Monoclinic RuAlO4 from first principles

The starting structure is a calculated one from the Alexandria database (agm005820640).

We optimised the atoms and lattice with plane-wave r2SCAN in VASP, keeping the symmetry. For comparison we relaxed it with PBEsol (VASP) and the machine-learned potential MACE-MPA-0.

Computing times, on virtual CPUs of a shared Intel Xeon server
Method | k-points | One run
r2SCAN (VASP) | 6×7×6 | not given
r2SCAN (GPAW) | 6×7×6 | 16 min on 8 CPUs
PBEsol (VASP) | 6×7×6 | not given
HSE06 (VASP) | 4×4×4 | not given
MACE-MPA-0 | n/a | under 1 s on 1 CPU
PBEsol+DMFT (w2dynamics) | 8×8×8 | not given
One run is the wall time to compute the 12-atom cell from scratch, at fixed geometry with those k-points, plus any analysis of its bands, orbitals and charges, which differs between methods. DMFT's k-points and times are for primitive cells, which can have fewer atoms, and one run covers its bands and all the iterations of its loop.

r2SCAN tends to overstate a metal's moments. r2SCAN often misses the gap of magnetic compounds like this one. Bulk RuAlO4 was computed with parallel spins. At its relaxed geometry under PBEsol, the lower of two antiparallel starts ends within 15 meV per magnetic atom, so the true order is left open. That test may not hold for r2SCAN, which finds much larger moments. A review of the runs doubts the spin moment per atom from HSE06 (VASP), as a missing or small moment may come from starting with too little spin, or none.

data_RuAlO4
_symmetry_space_group_name_H-M 'P21/c'
_symmetry_Int_Tables_number 14
_cell_length_a 5.354
_cell_length_b 4.494
_cell_length_c 5.385
_cell_angle_alpha 90
_cell_angle_beta 114.17
_cell_angle_gamma 90
loop_
_atom_site_label
_atom_site_fract_x
_atom_site_fract_y
_atom_site_fract_z
O1 0.1495 0.8025 0.3444
O2 0.3402 0.1925 0.1472
Al1 0 0 0
Ru1 0.5 0 0.5

Property | Method and value
Formation energy (eV/atom) | r2SCAN gives −2.010
Spin moment per atom (μB) | r2SCAN gives 0.46, PBEsol gives 0.11
Volume per atom (Å³) | r2SCAN gives 9.85, MACE-MPA-0 gives 10.09
Bulk modulus (GPa) | MACE-MPA-0 gives 176

It has no band gap in r2SCAN, and the states at the Fermi level are mainly Ru d and O p. Dynamical mean-field theory (PBEsol+DMFT in w2dynamics; U = 4.8 eV and J = 0.62 eV on Ru d; a static U of 8 eV on O p) describes the paramagnet at 600 K. Such results depend on U and J, and a gap is typically 0.6 eV off. The paramagnet is an insulator, whose states are 49% Ru d just below the gap and 72% just above. It has a gap of about 0.3 eV and unscreened d moments of up to 2.2 μB.

At 0 K, MACE-MPA-0 finds no imaginary vibration at the zone centre.